Crystal record: MnFePt (Fmm2)

MnFePt was built from MnFeNi (Fmm2; itself made from Fe by substitution) by replacing Ni by Pt.

Method
VASP relaxed the cell in PBE, with PBE PAW potentials (Mn_pv, Fe, Pt), a 500 eV cutoff, Gaussian smearing of 0.1 eV. A copy was also relaxed with the machine-learned potential MACE-MPA-0.

Computing times, on virtual CPUs of a shared server
Method | k-points | One run
PBE (VASP) | 11×11×11 | 2.5 min on 12 CPUs
MACE-MPA-0 | n/a | 1 s on 1 CPU
One run is the wall time to compute the 6-atom cell from scratch, at fixed geometry with those k-points, plus any analysis of its bands, orbitals and charges, which differs between methods.

The relaxed crystal lies within 0.1 Å of the higher symmetry I4mm. In a test of crystals so near a higher symmetry, about one in twenty had stopped over 1 meV per atom short of its minimum. The density of states is a broadened average over interpolated bands, and can be 20% or more from the value at the Fermi level itself. The formation energy's elemental references include antiferromagnetic fcc Mn. Bulk MnFePt was computed with one antiparallel order, which can lower its symmetry. At its relaxed geometry under PBE, the parallel order ends about 155 meV per magnetic atom higher, and no other order was tried.

Structure
The crystal is orthorhombic (Fmm2). Its 6-atom cell in JSON:
{"lattice_angstrom": [[3.8297, 0.0, 0.0], [0.0, 3.7913, 0.0], [-1.9149, 0.0, 5.3893]], "species": ["Mn", "Mn", "Fe", "Fe", "Pt", "Pt"], "fractional": [[0.826, 0.5, 0.6521], [0.326, 0.0, 0.6521], [0.1738, 0.5, 0.3476], [0.6738, 0.0, 0.3476], [0.0002, 0.0, 0.0004], [0.5002, 0.5, 0.0004]]}

Stability
At 0 K, MACE-MPA-0 finds no imaginary vibration in a supercell of 48 atoms.

Properties
Property | Method and value
Formation energy (eV/atom) | PBE gives −0.117, MACE-MPA-0 gives −0.105
Volume per atom (Å³) | PBE gives 13.04, MACE-MPA-0 gives 13.82
Bulk modulus (GPa) | MACE-MPA-0 gives 125
Density of states within 0.4 eV of E_F (states/eV per atom) | PBE gives 1.16

It has no band gap in PBE, and the states at the Fermi level are mainly Fe d and Mn d.